Relaxed structures: SrPtO3

Biaxial strain was applied to SrPtO3 in the (100) plane. Positive strain is tensile. Indices refer to the conventional cell of the ordered crystal (Imma). The atoms and the rest of the lattice relaxed, so that the only stress is the imposed one.

SrPtO3 (Imma), relaxed in HISS:
{"group": "Imma", "cell": {"a": 5.468, "b": 7.806, "c": 5.659}, "sites": [["O", "4e", 0, 0.25, 0.9154], ["O", "8g", 0.25, 0.0508, 0.25], ["Pt", "4a", 0, 0, 0], ["Sr", "4e", 0, 0.25, 0.494]]}

SrPtO3 (Imma), -2% biaxial strain in the (100) plane, relaxed in HSE06:
{"group": "Imma", "cell": {"a": 5.587, "b": 7.705, "c": 5.586}, "sites": [["O", "4e", 0, 0.25, 0.9102], ["O", "8g", 0.25, 0.0528, 0.25], ["Pt", "4a", 0, 0, 0], ["Sr", "4e", 0, 0.25, 0.4915]]}

SrPtO3 (Imma), -2% biaxial strain in the (100) plane, relaxed in PBEsol:
{"group": "Imma", "cell": {"a": 5.578, "b": 7.7, "c": 5.634}, "sites": [["O", "4e", 0, 0.25, 0.9056], ["O", "8g", 0.25, 0.0566, 0.25], ["Pt", "4a", 0, 0, 0], ["Sr", "4e", 0, 0.25, 0.492]]}

SrPtO3 (Imma), -2% biaxial strain in the (100) plane, relaxed in r2SCAN:
{"group": "Imma", "cell": {"a": 5.607, "b": 7.736, "c": 5.646}, "sites": [["O", "4e", 0, 0.25, 0.9084], ["O", "8g", 0.25, 0.0543, 0.25], ["Pt", "4a", 0, 0, 0], ["Sr", "4e", 0, 0.25, 0.4925]]}

SrPtO3 (Imma), -2% biaxial strain in the (100) plane, relaxed in HISS:
{"group": "Imma", "cell": {"a": 5.56, "b": 7.656, "c": 5.543}, "sites": [["O", "4e", 0, 0.25, 0.9135], ["O", "8g", 0.25, 0.0497, 0.25], ["Pt", "4a", 0, 0, 0], ["Sr", "4e", 0, 0.25, 0.4919]]}

SrPtO3 (Imma), -1% biaxial strain in the (100) plane, relaxed in HSE06:
{"group": "Imma", "cell": {"a": 5.538, "b": 7.784, "c": 5.643}, "sites": [["O", "4e", 0, 0.25, 0.9112], ["O", "8g", 0.25, 0.0535, 0.25], ["Pt", "4a", 0, 0, 0], ["Sr", "4e", 0, 0.25, 0.4928]]}

SrPtO3 (Imma), -1% biaxial strain in the (100) plane, relaxed in PBEsol:
{"group": "Imma", "cell": {"a": 5.521, "b": 7.779, "c": 5.692}, "sites": [["O", "4e", 0, 0.25, 0.9067], ["O", "8g", 0.25, 0.0573, 0.25], ["Pt", "4a", 0, 0, 0], ["Sr", "4e", 0, 0.25, 0.4935]]}

SrPtO3 (Imma), -1% biaxial strain in the (100) plane, relaxed in r2SCAN:
{"group": "Imma", "cell": {"a": 5.554, "b": 7.814, "c": 5.704}, "sites": [["O", "4e", 0, 0.25, 0.9094], ["O", "8g", 0.25, 0.055, 0.25], ["Pt", "4a", 0, 0, 0], ["Sr", "4e", 0, 0.25, 0.4938]]}

SrPtO3 (Imma), -1% biaxial strain in the (100) plane, relaxed in HISS:
{"group": "Imma", "cell": {"a": 5.512, "b": 7.734, "c": 5.6}, "sites": [["O", "4e", 0, 0.25, 0.9146], ["O", "8g", 0.25, 0.0503, 0.25], ["Pt", "4a", 0, 0, 0], ["Sr", "4e", 0, 0.25, 0.4931]]}

SrPtO3 (Imma), +1% biaxial strain in the (100) plane, relaxed in HSE06:
{"group": "Imma", "cell": {"a": 5.446, "b": 7.941, "c": 5.757}, "sites": [["O", "4e", 0, 0.25, 0.0873], ["O", "8g", 0.25, 0.0545, 0.75], ["Pt", "4a", 0, 0, 0], ["Sr", "4e", 0, 0.25, 0.5057]]}

SrPtO3 (Imma), +1% biaxial strain in the (100) plane, relaxed in PBEsol:
{"group": "Imma", "cell": {"a": 5.417, "b": 7.936, "c": 5.807}, "sites": [["O", "4e", 0, 0.25, 0.9082], ["O", "8g", 0.25, 0.0584, 0.25], ["Pt", "4a", 0, 0, 0], ["Sr", "4e", 0, 0.25, 0.4955]]}

SrPtO3 (Imma), +1% biaxial strain in the (100) plane, relaxed in r2SCAN:
{"group": "Imma", "cell": {"a": 5.457, "b": 7.972, "c": 5.819}, "sites": [["O", "4e", 0, 0.25, 0.9108], ["O", "8g", 0.25, 0.0561, 0.25], ["Pt", "4a", 0, 0, 0], ["Sr", "4e", 0, 0.25, 0.4956]]}

SrPtO3 (Imma), +1% biaxial strain in the (100) plane, relaxed in HISS:
{"group": "Imma", "cell": {"a": 5.423, "b": 7.89, "c": 5.713}, "sites": [["O", "4e", 0, 0.25, 0.0837], ["O", "8g", 0.25, 0.0514, 0.75], ["Pt", "4a", 0, 0, 0], ["Sr", "4e", 0, 0.25, 0.5054]]}

SrPtO3 (Imma), +2% biaxial strain in the (100) plane, relaxed in HSE06:
{"group": "Imma", "cell": {"a": 5.403, "b": 8.019, "c": 5.814}, "sites": [["O", "4e", 0, 0.25, 0.0867], ["O", "8g", 0.25, 0.0549, 0.75], ["Pt", "4a", 0, 0, 0], ["Sr", "4e", 0, 0.25, 0.5053]]}

SrPtO3 (Imma), +2% biaxial strain in the (100) plane, relaxed in PBEsol:
{"group": "Imma", "cell": {"a": 5.37, "b": 8.014, "c": 5.864}, "sites": [["O", "4e", 0, 0.25, 0.0911], ["O", "8g", 0.25, 0.0588, 0.75], ["Pt", "4a", 0, 0, 0], ["Sr", "4e", 0, 0.25, 0.504]]}

SrPtO3 (Imma), +2% biaxial strain in the (100) plane, relaxed in r2SCAN:
{"group": "Imma", "cell": {"a": 5.412, "b": 8.051, "c": 5.877}, "sites": [["O", "4e", 0, 0.25, 0.0887], ["O", "8g", 0.25, 0.0565, 0.75], ["Pt", "4a", 0, 0, 0], ["Sr", "4e", 0, 0.25, 0.5039]]}

SrPtO3 (Imma), +2% biaxial strain in the (100) plane, relaxed in HISS:
{"group": "Imma", "cell": {"a": 5.382, "b": 7.968, "c": 5.769}, "sites": [["O", "4e", 0, 0.25, 0.083], ["O", "8g", 0.25, 0.0518, 0.75], ["Pt", "4a", 0, 0, 0], ["Sr", "4e", 0, 0.25, 0.5051]]}

SrPtO3 (Imma), +2% biaxial strain in the (100) plane, other dimensions held, relaxed in HSE06:
{"group": "Imma", "cell": {"a": 5.491, "b": 8.019, "c": 5.814}, "sites": [["O", "4e", 0, 0.25, 0.0869], ["O", "8g", 0.25, 0.0543, 0.75], ["Pt", "4a", 0, 0, 0], ["Sr", "4e", 0, 0.25, 0.5064]]}

SrPtO3 (Imma), +2% biaxial strain in the (100) plane, other dimensions held, relaxed in PBEsol:
{"group": "Imma", "cell": {"a": 5.468, "b": 8.014, "c": 5.864}, "sites": [["O", "4e", 0, 0.25, 0.9086], ["O", "8g", 0.25, 0.0581, 0.25], ["Pt", "4a", 0, 0, 0], ["Sr", "4e", 0, 0.25, 0.4946]]}

SrPtO3 (Imma), +2% biaxial strain in the (100) plane, other dimensions held, relaxed in r2SCAN:
{"group": "Imma", "cell": {"a": 5.504, "b": 8.051, "c": 5.877}, "sites": [["O", "4e", 0, 0.25, 0.9111], ["O", "8g", 0.25, 0.0559, 0.25], ["Pt", "4a", 0, 0, 0], ["Sr", "4e", 0, 0.25, 0.4948]]}

SrPtO3 (Imma), +2% biaxial strain in the (100) plane, other dimensions held, relaxed in HISS:
{"group": "Imma", "cell": {"a": 5.467, "b": 7.968, "c": 5.769}, "sites": [["O", "4e", 0, 0.25, 0.0832], ["O", "8g", 0.25, 0.0511, 0.75], ["Pt", "4a", 0, 0, 0], ["Sr", "4e", 0, 0.25, 0.5061]]}
